Relaxed structures: MgZnO2

A uniaxial stress strained MgZnO2 along [100]. Positive strain is tensile. Indices refer to the conventional cell of the ordered crystal (P4/mmm). On the cubic axes of the simpler crystal in which Mg and Zn aren't told apart, [100] is of the type <110>. The atoms and the rest of the lattice relaxed, so that the only stress is the imposed one.

MgZnO2 (P4/mmm), -1% uniaxial strain along [100], relaxed in LDA (VASP):
{"group": "Pmmm", "cell": {"a": 2.94, "b": 2.975, "c": 4.205}, "sites": [["Mg", "1h", 0.5, 0.5, 0.5], ["O", "1c", 0, 0, 0.5], ["O", "1f", 0.5, 0.5, 0], ["Zn", "1a", 0, 0, 0]]}

MgZnO2 (P4/mmm), +1% uniaxial strain along [100], relaxed in LDA (VASP):
{"group": "Pmmm", "cell": {"a": 2.965, "b": 2.999, "c": 4.175}, "sites": [["Mg", "1h", 0.5, 0.5, 0.5], ["O", "1c", 0, 0, 0.5], ["O", "1f", 0.5, 0.5, 0], ["Zn", "1a", 0, 0, 0]]}

MgZnO2 (P4/mmm), +2% uniaxial strain along [100], relaxed in LDA (VASP):
{"group": "Pmmm", "cell": {"a": 2.961, "b": 3.029, "c": 4.16}, "sites": [["Mg", "1h", 0.5, 0.5, 0.5], ["O", "1c", 0, 0, 0.5], ["O", "1f", 0.5, 0.5, 0], ["Zn", "1a", 0, 0, 0]]}

MgZnO2 (P4/mmm), +2% uniaxial strain along [100], other dimensions held, relaxed in LDA (VASP):
{"group": "Pmmm", "cell": {"a": 2.97, "b": 3.029, "c": 4.19}, "sites": [["Mg", "1h", 0.5, 0.5, 0.5], ["O", "1c", 0, 0, 0.5], ["O", "1f", 0.5, 0.5, 0], ["Zn", "1a", 0, 0, 0]]}
